Relaxed structures: FeAsS

Films of FeAsS with (001) faces were cut to different thicknesses. Each has the bulk's composition, and bare surfaces. The in-plane lattice was held at the bulk's, and all atoms relaxed.

FeAsS (P21/c), relaxed in PBE (GPAW) (doubtful):
{"group": "P2_1/c", "cell": {"a": 5.748, "b": 5.679, "c": 5.77, "beta": 111.95}, "sites": [["As", "4e", 0.3536, 0.132, 0.1281], ["Fe", "4e", 0.2124, 0.5088, 0.2032], ["S", "4e", 0.1524, 0.6322, 0.8224]]}

The (001) surface of FeAsS (P21/c), 5.3 Å film, relaxed in PBE (GPAW) (doubtful):
12
Lattice="5.7482 0 0 0 5.6791 0 0 0 16.9708" pbc="T T F"
As 1.853 0.872 6.777
S 4.693 2.142 6.761
Fe 3.911 0.173 7.448
Fe 0.909 2.826 7.366
As 3.07 3.702 7.482
S 0.186 4.953 7.463
S 3.403 0.727 9.508
As 0.519 1.977 9.488
Fe 5.426 5.506 9.523
Fe 2.68 2.853 9.605
S 4.643 3.537 10.21
As 1.736 4.808 10.194

The (001) surface of FeAsS (P21/c), 8.0 Å film, relaxed in PBE (GPAW) (doubtful):
18
Lattice="5.7482 0 0 0 5.6791 0 0 0 19.64" pbc="T T F"
As 2.008 0.808 6.731
S 4.83 2.103 6.769
Fe 1.072 2.822 7.319
Fe 4.081 0.109 7.468
As 3.228 3.634 7.537
S 0.365 4.928 7.556
As 0.629 2.009 9.347
S 3.47 0.735 9.409
Fe 5.493 5.617 9.734
Fe 2.764 2.777 9.906
S 4.787 3.575 10.231
As 1.88 4.848 10.293
As 5.028 0.795 12.103
S 2.144 2.088 12.084
Fe 4.176 2.949 12.172
Fe 1.437 5.662 12.321
As 0.5 3.648 12.909
S 3.427 4.942 12.871

The (001) surface of FeAsS (P21/c), 10.7 Å film, relaxed in PBE (GPAW) (doubtful):
24
Lattice="5.7482 0 0 0 5.6791 0 0 0 22.3093" pbc="T T F"
As 1.807 0.816 6.717
S 4.55 2.097 6.77
Fe 0.79 2.825 7.084
Fe 3.852 0.125 7.446
S 0.127 4.907 7.434
As 2.945 3.62 7.632
As 0.682 2.065 9.242
S 3.429 0.759 9.443
Fe 5.452 5.618 9.574
Fe 2.801 2.793 10.061
S 4.834 3.589 10.206
As 1.835 4.934 10.452
As 5.342 0.745 11.857
S 2.344 2.09 12.103
Fe 4.376 2.886 12.248
Fe 1.726 0.061 12.735
S 3.748 4.92 12.866
As 0.747 3.614 13.068
As 4.233 2.059 14.677
S 1.302 0.772 14.876
Fe 3.325 5.554 14.863
Fe 0.639 2.854 15.226
S 2.627 3.582 15.539
As 5.37 4.864 15.593
